Relaxed structures: Mn2IrCo3Ga2

One point defect at a time was put into Mn2IrCo3Ga2: Co-on-Mn antisite; Ga-on-Ir antisite. The perfect cell has 32 atoms. Its lattice was held, and the atoms relaxed.

Mn2IrCo3Ga2 (P-4m2), spin-polarized, relaxed in PBEsol:
{"group": "P-4m2", "cell": {"a": 4.059, "c": 5.753}, "sites": [["Co", "1a", 0, 0, 0], ["Co", "1b", 0.5, 0.5, 0], ["Co", "1c", 0.5, 0.5, 0.5], ["Ga", "2g", 0, 0.5, 0.7633], ["Ir", "1d", 0, 0, 0.5], ["Mn", "2g", 0, 0.5, 0.2399]]}

A neutral Co-on-Mn antisite in Mn2IrCo3Ga2 (P-4m2), 32-atom cell, spin-polarized, relaxed in r2SCAN:
32
Lattice="0 8.1998 0 -8.1998 0 0 4.0999 4.0999 5.794" pbc="T T T"
Co -4.1 0.001 0.002
Co 0 0.039 0.026
Co -6.186 2.05 0.027
Co -2.014 2.05 0.027
Co -4.1 4.099 0.002
Co 0 4.061 0.026
Mn -4.1 2.05 1.376
Co 0 2.05 1.354
Ga -6.136 4.126 1.385
Ga -2.064 4.126 1.385
Mn -4.1 6.15 1.387
Mn 0 6.15 1.382
Ga -6.136 8.173 1.385
Ga -2.064 8.173 1.385
Co -2.006 2.05 2.865
Co 2.006 2.05 2.865
Ir -4.1 4.092 2.903
Ir 0 4.078 2.883
Co -2.046 6.15 2.903
Co 2.046 6.15 2.903
Ir -4.1 8.207 2.903
Ir 0 8.221 2.883
Mn -2.045 4.099 4.41
Mn 2.045 4.099 4.41
Ga -4.1 6.15 4.379
Ga 0 6.15 4.405
Mn -2.045 8.201 4.41
Mn 2.045 8.201 4.41
Ga -4.1 10.25 4.418
Ga 0 10.25 4.431
Co -2.05 10.25 5.792
Co 2.05 10.25 5.792

A neutral Co-on-Mn antisite in Mn2IrCo3Ga2 (P-4m2), 32-atom cell, spin-polarized, relaxed in PBEsol:
32
Lattice="0 8.1171 0 -8.1171 0 0 4.0585 4.0585 5.753" pbc="T T T"
Co -4.059 0.001 0.002
Co 0 0.011 0.011
Co -6.097 2.029 0.011
Co -2.02 2.029 0.011
Co 0 4.048 0.011
Co -4.059 4.057 0.002
Co -6.092 6.088 0.001
Co -2.025 6.088 0.001
Co 0 2.029 1.347
Mn -4.059 2.029 1.379
Ga -6.084 4.066 1.365
Ga -2.033 4.066 1.365
Mn -4.059 6.088 1.381
Mn 0 6.088 1.384
Ga -6.084 8.109 1.365
Ga -2.033 8.109 1.365
Co -2.006 2.029 2.863
Co 2.006 2.029 2.863
Ir 0 4.048 2.871
Ir -4.059 4.056 2.881
Co -6.086 6.088 2.877
Co -2.031 6.088 2.877
Ir -4.059 8.12 2.881
Ir 0 8.127 2.871
Mn -2.026 4.057 4.373
Mn 2.026 4.057 4.373
Ga -4.059 6.088 4.385
Ga 0 6.088 4.382
Mn -2.026 8.119 4.373
Mn 2.026 8.119 4.373
Ga -4.059 10.146 4.39
Ga 0 10.146 4.4

A neutral Ga-on-Ir antisite in Mn2IrCo3Ga2 (P-4m2), 32-atom cell, spin-polarized, relaxed in r2SCAN:
{"group": "I-4m2", "cell": {"a": 8.2, "c": 11.588}, "sites": [["Co", "2c", 0, 0.5, 0.25], ["Co", "2d", 0, 0.5, 0.75], ["Co", "4e", 0, 0, 0.249], ["Co", "8g", 0.247, 0.247, 0], ["Co", "8h", 0.2493, 0.2507, 0.75], ["Ga", "2a", 0, 0, 0], ["Ga", "8i", 0, 0.2495, 0.37], ["Ga", "8i", 0, 0.255, 0.8656], ["Ir", "2b", 0, 0, 0.5], ["Ir", "4f", 0, 0.5, 0.5005], ["Mn", "8i", 0, 0.2493, 0.6301], ["Mn", "8i", 0, 0.2515, 0.1322]]}

A neutral Ga-on-Ir antisite in Mn2IrCo3Ga2 (P-4m2), 32-atom cell, spin-polarized, relaxed in PBEsol:
{"group": "I-4m2", "cell": {"a": 8.117, "c": 11.506}, "sites": [["Co", "2c", 0, 0.5, 0.25], ["Co", "2d", 0, 0.5, 0.75], ["Co", "4e", 0, 0, 0.2509], ["Co", "8g", 0.2485, 0.2485, 0], ["Co", "8h", 0.2494, 0.2506, 0.25], ["Ga", "2a", 0, 0, 0], ["Ga", "8i", 0, 0.2505, 0.6315], ["Ga", "8i", 0, 0.2515, 0.1331], ["Ir", "2b", 0, 0, 0.5], ["Ir", "4f", 0, 0.5, 0.5002], ["Mn", "8i", 0, 0.2465, 0.8705], ["Mn", "8i", 0, 0.2496, 0.3706]]}
